Crystal record: BaY2MnO5 (Immm)

This crystal was built from BaY2NiO5 (Immm) by replacing Ni by Mn.

Method
Structure relaxed by PBEsol in the program VASP. Relaxed separately: the machine-learned potential PET-OMat-S.

Computing times, on virtual CPUs of a shared server
Method | k-points | Work | Runs | Total CPU time
PBEsol (VASP) | 9×9×9 | 4 cells of 9 atoms, relaxed | 33 | 7 h
PET-OMat-S | n/a | 4 cells of 9 atoms, relaxed, some with phonons and elastic constants | 82 | 0.6 min
This crystal was computed as one of a series. A total includes any relaxation, mostly from another method's geometry, and further runs for band edges, spin states, other properties or references, whose cells and meshes can differ.

A machine-learned potential finds that this structure, once disturbed, distorts and gains at least 15 meV per atom. PBEsol often misses the gap of magnetic compounds like this one. The formation energy's elemental references include antiferromagnetic fcc Mn. The density of states is a broadened average over interpolated bands, and can be 20% or more from the value at the Fermi level itself. The spins were started parallel, and another order may lie lower.

Structure
{"space_group": "Immm (No. 71)", "abc_angstrom": [3.746, 5.735, 11.418], "angles": [90, 90, 90], "sites": [["O", "8l", 0, 0.2596, 0.3509], ["O", "2a", 0, 0, 0], ["Mn", "2b", 0.5, 0, 0], ["Y", "4i", 0, 0, 0.2062], ["Ba", "2d", 0, 0.5, 0]]}

Properties
Formation energy (eV/atom): PBEsol gives −2.930
Spin moment per atom (μB): PBEsol gives 0.46
Volume per atom (Å³): PBEsol gives 13.63, PET-OMat-S gives 14.70
Bulk modulus (GPa): PET-OMat-S gives 113
Density of states at E_F (states/eV per atom): PBEsol gives 0.22

It has no band gap in PBEsol, and the states at the Fermi level are mainly Mn d.

Stability
At 0 K, PET-OMat-S finds it unstable, with imaginary vibration at the zone centre (down to 41i cm⁻¹).